Relaxed structures: CoPTe

Films of CoPTe with (010) faces were cut to different thicknesses. Each has the bulk's composition, and bare surfaces. Indices refer to the conventional cell of the ordered crystal (P21/c). The in-plane lattice was held at the bulk's, and all atoms relaxed.

CoPTe (P21/c), relaxed in r2SCAN+rVV10:
{"group": "P2_1/c", "cell": {"a": 6.046, "b": 5.807, "c": 6.001, "beta": 105.77}, "sites": [["Co", "4e", 0.2229, 0.0228, 0.2409], ["P", "4e", 0.1279, 0.133, 0.8672], ["Te", "4e", 0.3445, 0.6266, 0.1544]]}

The (010) surface of CoPTe (P21/c), 5.8 Å film, relaxed in r2SCAN:
12
Lattice="6.0215 -0.0044 0 -1.6418 5.8444 0 0 0 17.4516" pbc="T T F"
Te 0.419 1.985 6.424
P 2.223 5.216 6.736
Co 0.362 4.46 7.371
Co 4.12 1.313 7.519
Te 4.025 3.819 7.779
P 1.991 0.726 8.027
P 5.001 0.724 9.425
Te 1.014 3.821 9.673
Co 1.109 1.315 9.933
Co 3.373 4.458 10.081
P -0.788 5.218 10.715
Te 3.43 1.983 11.028

The (010) surface of CoPTe (P21/c), 5.8 Å film, relaxed in PBEsol:
12
Lattice="5.9598 0.0001 0 -1.6206 5.7748 0 0 0 17.4516" pbc="T T F"
Te 0.392 1.98 6.446
P 2.195 5.163 6.741
Co 0.352 4.4 7.363
Co 4.094 1.308 7.52
Te 3.992 3.766 7.803
P 1.993 0.708 8.048
P 4.973 0.708 9.403
Te 1.012 3.766 9.649
Co 1.114 1.308 9.931
Co 3.331 4.4 10.088
P -0.785 5.163 10.711
Te 3.372 1.98 11.006

The (010) surface of CoPTe (P21/c), 5.8 Å film, relaxed in r2SCAN+rVV10:
12
Lattice="6.0017 -0.0064 0 -1.6383 5.8197 0 0 0 17.4516" pbc="T T F"
Te 0.419 1.974 6.418
P 2.218 5.189 6.726
Co 0.356 4.441 7.367
Co 4.105 1.309 7.517
Te 4.009 3.801 7.788
P 1.983 0.725 8.031
P 4.983 0.722 9.421
Te 1.008 3.804 9.663
Co 1.104 1.312 9.935
Co 3.357 4.438 10.084
P -0.782 5.192 10.726
Te 3.42 1.971 11.033

The (010) surface of CoPTe (P21/c), 8.7 Å film, relaxed in r2SCAN:
18
Lattice="6.0215 -0.0044 0 -1.6418 5.8444 0 0 0 20.3369" pbc="T T F"
Te 0.367 2.018 6.38
P 2.154 5.293 6.701
Co 0.307 4.519 7.301
Co 4.096 1.358 7.525
Te 3.976 3.877 7.788
P 1.939 0.793 8.027
P 5.014 0.733 9.392
Te 1.004 3.814 9.478
Co 1.072 1.299 10.059
Co 3.308 4.541 10.278
Te 3.375 2.026 10.859
P -0.634 5.107 10.945
P 2.441 5.047 12.31
Te 0.404 1.963 12.549
Co 0.283 4.482 12.812
Co 4.073 1.321 13.036
P 2.226 0.547 13.636
Te 4.013 3.822 13.957

The (010) surface of CoPTe (P21/c), 8.7 Å film, relaxed in PBEsol:
18
Lattice="5.9598 0.0001 0 -1.6206 5.7748 0 0 0 20.3369" pbc="T T F"
Te 0.284 2.043 6.427
P 1.969 5.367 6.66
Co 0.254 4.417 7.324
Co 4.058 1.409 7.557
Te 3.858 3.894 7.79
P 1.898 0.787 8.044
P 4.995 0.761 9.363
Te 0.977 3.736 9.488
Co 1.079 1.258 10.079
Co 3.261 4.517 10.258
Te 3.362 2.039 10.849
P -0.656 5.014 10.974
P 2.442 4.988 12.293
Te 0.482 1.881 12.547
Co 0.281 4.366 12.78
Co 4.085 1.358 13.013
P 2.37 0.408 13.677
Te 4.055 3.732 13.91

The (010) surface of CoPTe (P21/c), 8.7 Å film, relaxed in r2SCAN+rVV10:
18
Lattice="6.0017 -0.0064 0 -1.6383 5.8197 0 0 0 20.3369" pbc="T T F"
Te 0.369 2.006 6.38
P 2.151 5.264 6.694
Co 0.303 4.499 7.304
Co 4.083 1.352 7.525
Te 3.962 3.858 7.801
P 1.934 0.791 8.035
P 4.997 0.73 9.39
Te 0.999 3.795 9.477
Co 1.07 1.296 10.06
Co 3.294 4.517 10.277
Te 3.364 2.018 10.86
P -0.634 5.083 10.947
P 2.429 5.022 12.302
Te 0.402 1.955 12.536
Co 0.28 4.461 12.812
Co 4.06 1.315 13.033
P 2.212 0.549 13.643
Te 3.994 3.807 13.957

The (010) surface of CoPTe (P21/c), 11.5 Å film, relaxed in r2SCAN:
24
Lattice="6.0215 -0.0044 0 -1.6418 5.8444 0 0 0 23.2222" pbc="T T F"
Te 0.411 1.981 6.349
P 2.214 5.243 6.685
Co 0.346 4.498 7.275
Co 4.129 1.318 7.501
Te 4.011 3.843 7.802
P 1.977 0.768 8.015
P 5.021 0.706 9.381
Te 1.02 3.804 9.458
Co 1.082 1.284 10.033
Co 3.307 4.525 10.277
Te 3.38 1.995 10.881
P -0.621 5.077 10.935
Te 0.37 1.997 12.341
P 2.39 5.075 12.287
Co 0.297 4.527 12.945
Co 4.093 1.282 13.189
P 2.011 0.708 13.841
Te 4.031 3.801 13.764
P 4.988 0.766 15.208
Te 1.001 3.845 15.42
Co 1.118 1.32 15.721
Co 3.356 4.496 15.947
P -0.796 5.245 16.537
Te 3.421 1.979 16.873

The (010) surface of CoPTe (P21/c), 11.5 Å film, relaxed in r2SCAN+rVV10:
24
Lattice="6.0017 -0.0064 0 -1.6383 5.8197 0 0 0 23.2222" pbc="T T F"
Te 0.412 1.97 6.354
P 2.213 5.212 6.683
Co 0.341 4.479 7.281
Co 4.114 1.313 7.506
Te 3.997 3.823 7.821
P 1.971 0.767 8.027
P 5.003 0.704 9.383
Te 1.015 3.787 9.46
Co 1.078 1.282 10.037
Co 3.293 4.501 10.281
Te 3.367 1.988 10.885
P -0.622 5.054 10.939
Te 0.366 1.991 12.337
P 2.379 5.051 12.283
Co 0.292 4.505 12.941
Co 4.079 1.279 13.185
P 2.002 0.707 13.839
Te 4.015 3.783 13.762
P 4.972 0.764 15.195
Te 0.997 3.827 15.401
Co 1.113 1.316 15.716
Co 3.341 4.476 15.941
P -0.788 5.215 16.539
Te 3.412 1.966 16.868

The (010) surface of CoPTe (P21/c), 14.4 Å film, relaxed in r2SCAN:
30
Lattice="6.0215 -0.0044 0 -1.6418 5.8444 0 0 0 26.1074" pbc="T T F"
Te 0.382 2.002 6.341
P 2.187 5.265 6.675
Co 0.32 4.518 7.261
Co 4.103 1.341 7.49
Te 3.986 3.865 7.786
P 1.954 0.79 8.001
P 4.998 0.731 9.37
Te 0.996 3.825 9.443
Co 1.062 1.307 10.019
Co 3.282 4.548 10.264
Te 3.362 2.02 10.874
P -0.648 5.099 10.919
Te 0.36 2.008 12.327
P 2.382 5.097 12.278
Co 0.289 4.541 12.922
Co 4.091 1.299 13.185
P 1.997 0.743 13.829
Te 4.02 3.832 13.78
P 5.028 0.741 15.189
Te 1.017 3.82 15.233
Co 1.098 1.292 15.844
Co 3.318 4.533 16.089
Te 3.384 2.015 16.664
P -0.618 5.109 16.737
P 2.426 5.05 18.106
Te 0.394 1.975 18.322
Co 0.277 4.499 18.617
Co 4.06 1.322 18.847
P 2.192 0.575 19.433
Te 3.998 3.838 19.767

The (010) surface of CoPTe (P21/c), 14.4 Å film, relaxed in PBEsol:
30
Lattice="5.9598 0.0001 0 -1.6206 5.7748 0 0 0 26.1074" pbc="T T F"
Te 0.324 2.012 6.395
P 2.115 5.241 6.708
Co 0.284 4.459 7.297
Co 4.066 1.356 7.537
Te 3.926 3.834 7.845
P 1.936 0.791 8.05
P 4.968 0.721 9.375
Te 0.985 3.771 9.461
Co 1.055 1.294 10.046
Co 3.239 4.498 10.299
Te 3.323 2.013 10.9
P -0.658 5.043 10.963
Te 0.354 1.994 12.322
P 2.347 5.046 12.262
Co 0.286 4.482 12.919
Co 4.053 1.293 13.188
P 1.992 0.729 13.845
Te 3.985 3.781 13.785
P 4.997 0.732 15.144
Te 1.016 3.762 15.207
Co 1.1 1.277 15.809
Co 3.284 4.481 16.062
Te 3.354 2.004 16.646
P -0.629 5.054 16.732
P 2.404 4.984 18.058
Te 0.413 1.941 18.263
Co 0.274 4.419 18.57
Co 4.055 1.316 18.81
P 2.224 0.534 19.4
Te 4.015 3.763 19.712

The (010) surface of CoPTe (P21/c), 14.4 Å film, relaxed in r2SCAN+rVV10:
30
Lattice="6.0017 -0.0064 0 -1.6383 5.8197 0 0 0 26.1074" pbc="T T F"
Te 0.39 1.988 6.345
P 2.192 5.232 6.674
Co 0.32 4.5 7.272
Co 4.09 1.333 7.498
Te 3.977 3.845 7.81
P 1.951 0.787 8.018
P 4.981 0.727 9.376
Te 0.994 3.808 9.45
Co 1.06 1.303 10.027
Co 3.27 4.524 10.272
Te 3.351 2.011 10.883
P -0.646 5.075 10.928
Te 0.357 2.001 12.326
P 2.373 5.072 12.277
Co 0.287 4.519 12.923
Co 4.077 1.294 13.184
P 1.99 0.741 13.831
Te 4.007 3.813 13.781
P 5.01 0.738 15.179
Te 1.013 3.802 15.225
Co 1.093 1.29 15.836
Co 3.304 4.51 16.08
Te 3.369 2.006 16.657
P -0.618 5.086 16.732
P 2.412 5.026 18.089
Te 0.386 1.968 18.297
Co 0.273 4.48 18.609
Co 4.043 1.314 18.836
P 2.171 0.581 19.433
Te 3.973 3.826 19.762
